Relaxed structures: Ta5Mo2

The outermost plane of Ta on both faces of a (001) film of Ta5Mo2 was replaced by V, Nb or Hf. The film has 14 atoms in its cell. They relaxed, at the in-plane lattice that an earlier step gave it.

A (001) film of Ta5Mo2, about 14 Å thick ({310} on the underlying cubic axes), relaxed in PBEsol:
14
Lattice="5.3753 0.0001 0 -0.963 3.07 0 0 0 26.3642" pbc="T T F"
Ta 2.554 2.487 6.696
Mo 4.749 1.49 7.596
Ta 1.819 0.571 8.5
Ta 3.329 2.73 9.629
Ta 0.461 1.83 10.679
Mo 2.82 0.884 11.637
Ta 4.222 3.01 12.701
Ta 1.412 2.129 13.663
Mo 3.778 1.185 14.727
Ta 0.761 0.239 15.686
Ta 2.306 2.409 16.735
Ta 4.778 1.499 17.864
Mo 1.849 0.58 18.768
Ta 3.08 2.652 19.669

A (001) film of Ta5Mo2, about 14 Å thick ({310} on the underlying cubic axes), with V for the outermost Ta, relaxed in PBEsol:
14
Lattice="5.3753 0.0001 0 -0.963 3.07 0 0 0 25.9731" pbc="T T F"
V 2.636 2.513 6.66
Mo 4.695 1.473 7.417
Ta 1.833 0.575 8.271
Ta 3.32 2.727 9.47
Ta 0.454 1.828 10.474
Mo 2.808 0.881 11.443
Ta 4.223 3.011 12.507
Ta 1.411 2.129 13.466
Mo 3.789 1.189 14.53
Ta 0.768 0.241 15.5
Ta 2.315 2.412 16.503
Ta 4.764 1.494 17.702
Mo 1.903 0.597 18.556
V 2.998 2.626 19.314

A (001) film of Ta5Mo2, about 14 Å thick ({310} on the underlying cubic axes), with Nb for the outermost Ta, relaxed in PBEsol:
14
Lattice="5.3753 0.0001 0 -0.963 3.07 0 0 0 25.9731" pbc="T T F"
Nb 2.562 2.49 6.495
Mo 4.735 1.485 7.406
Ta 1.817 0.57 8.295
Ta 3.323 2.728 9.442
Ta 0.458 1.83 10.48
Mo 2.816 0.883 11.443
Ta 4.222 3.01 12.507
Ta 1.413 2.129 13.466
Mo 3.782 1.186 14.53
Ta 0.764 0.24 15.493
Ta 2.311 2.411 16.532
Ta 4.78 1.499 17.678
Mo 1.863 0.584 18.567
Nb 3.072 2.65 19.478

A (001) film of Ta5Mo2, about 14 Å thick ({310} on the underlying cubic axes), with Hf for the outermost Ta, relaxed in PBEsol:
14
Lattice="5.3753 0.0001 0 -0.963 3.07 0 0 0 25.9731" pbc="T T F"
Hf 2.594 2.5 6.351
Mo 4.847 1.52 7.445
Ta 1.831 0.574 8.313
Ta 3.347 2.736 9.423
Ta 0.469 1.833 10.479
Mo 2.834 0.889 11.44
Ta 4.227 3.012 12.506
Ta 1.407 2.128 13.467
Mo 3.764 1.181 14.533
Ta 0.753 0.236 15.494
Ta 2.287 2.403 16.55
Ta 4.766 1.495 17.66
Mo 1.75 0.549 18.528
Hf 3.04 2.64 19.622
